Relaxed structures: HfTiN2Cl2

Sheets with different numbers of (001) layers were taken from layered HfTiN2Cl2, stacked as in the bulk. Indices refer to the conventional cell of the ordered crystal (P21/m). Each sheet stands free in vacuum, and its atoms and in-plane lattice relaxed.

A sheet of HfTiN2Cl2 (P21/m), 1 layer, relaxed in PBE+D3(BJ) (GPAW):
12
Lattice="3.3791 0 0 0 8.0378 0 0 0 18.685" pbc="T T F"
Cl 0.845 3.03 6.482
Cl 0.845 7.018 6.77
Hf 2.534 3.014 8.414
Ti 2.534 7.044 8.603
N 2.534 0.958 8.955
N 2.534 5.068 9.007
N 0.845 2.969 9.678
N 0.845 7.08 9.73
Ti 0.845 0.994 10.082
Hf 0.845 5.024 10.271
Cl 2.534 1.02 11.915
Cl 2.534 5.008 12.203

A sheet of HfTiN2Cl2 (P21/m), 2 layers, relaxed in PBE+D3(BJ) (GPAW):
24
Lattice="3.3799 0 0 0 8.0436 0 0 0 26.5948" pbc="T T F"
Cl 0.845 3.029 6.471
Cl 0.845 7.032 6.772
Hf 2.535 3.017 8.403
Ti 2.535 7.053 8.604
N 2.535 0.961 8.952
N 2.535 5.074 8.992
N 0.845 2.973 9.664
N 0.845 7.089 9.734
Ti 0.845 1.001 10.077
Hf 0.845 5.026 10.255
Cl 2.535 1.054 11.905
Cl 2.535 4.971 12.175
Cl 0.845 7.136 14.42
Cl 0.845 3.009 14.69
Hf 2.535 7.081 16.339
Ti 2.535 3.062 16.517
N 2.535 1.09 16.931
N 2.535 5.018 16.861
N 0.845 3.102 17.643
N 0.845 7.033 17.603
Ti 0.845 5.054 17.991
Hf 0.845 1.046 18.192
Cl 2.535 5.075 19.823
Cl 2.535 1.035 20.123
